Relaxed structures: BeZnSn2As4

In BeZnSn2As4, every Sn atom was replaced by Si, Ge or Pb. Each began in the structure of BeZnSn2As4, and the atoms and the lattice relaxed within its symmetry.

BeZnSi2As4 (I-42m), relaxed in PBEsol:
{"group": "I-42m", "cell": {"a": 5.413, "c": 10.866}, "sites": [["As", "8i", 0.2358, 0.2358, 0.8806], ["Be", "2a", 0, 0, 0], ["Si", "4d", 0, 0.5, 0.25], ["Zn", "2b", 0, 0, 0.5]]}

BeZnGe2As4 (I-42m), held on the lattice of BeZnSn2As4, relaxed in r2SCAN:
{"group": "I-42m", "cell": {"a": 5.781, "c": 11.361}, "sites": [["As", "8i", 0.238, 0.238, 0.8835], ["Be", "2a", 0, 0, 0], ["Ge", "4d", 0, 0.5, 0.25], ["Zn", "2b", 0, 0, 0.5]]}

BeZnGe2As4 (I-42m), held on the lattice of BeZnSn2As4, relaxed in PBEsol:
{"group": "I-42m", "cell": {"a": 5.762, "c": 11.285}, "sites": [["As", "8i", 0.2375, 0.2375, 0.8848], ["Be", "2a", 0, 0, 0], ["Ge", "4d", 0, 0.5, 0.25], ["Zn", "2b", 0, 0, 0.5]]}
